Crystal record: HgPbTe2 (P4/mmm)

HgPbTe2 was modelled from PbS (R3m) by replacing 50% of the Pb by Hg in an ordered pattern, then replacing S by Te.

We optimised the atoms and lattice with plane-wave PBEsol in VASP, keeping the symmetry. For comparison we relaxed it with the machine-learned potential PET-MAD-S 1.6.

Computing times, on virtual CPUs of a shared server
Method | k-points | One run
PBEsol (VASP) | 10×10×7 | 60 s on 1 CPU
r2SCAN (VASP) | 10×10×7 | 3.3 min on 4 CPUs
PET-MAD-S 1.6 | n/a | under 1 s on 1 CPU
One run is the wall time to compute the 4-atom cell from scratch, at fixed geometry with those k-points, plus any analysis of its bands, orbitals and charges, which differs between methods.

A machine-learned potential finds that this structure, once disturbed, distorts and gains at least 51 meV per atom. The density of states is a broadened average over interpolated bands, and can be 20% or more from the value at the Fermi level itself. The Fermi velocity is from interpolated bands, which at times puts it 10 to 20% too low.

The crystal is tetragonal, P4/mmm (No. 123), with a = 4.417 Å, c = 6.219 Å. Its sites are Te 1b (0, 0, 1/2), 1c (1/2, 1/2, 0); Pb 1a (0, 0, 0); Hg 1d (1/2, 1/2, 1/2).

At 0 K, PBEsol finds no imaginary vibration at the zone centre, though PET-MAD-S 1.6 finds it unstable, with imaginary vibration in a supercell of 32 atoms (down to 56i cm⁻¹).

Property | PBEsol | PET-MAD-S 1.6
Formation energy (eV/atom) | −0.170 | −0.255
Volume per atom (Å³) | 30.33 | 31.99
Bulk modulus (GPa) | 48 | 42
Density of states at E_F (states/eV per atom) | 0.38 | n/a
Shear modulus (GPa) | 18 | 18
Debye temperature from elasticity (K) | 152 | 153
Highest phonon at Γ (cm⁻¹) | 103 | 91
Mean Fermi velocity (10⁵ m/s) | 5.8 | n/a

It has no band gap in PBEsol, and the states at the Fermi level are mainly Te p. Local-orbital vdW-DF2 in the program SIESTA disagrees on the volume per atom, giving 37.01 Å³.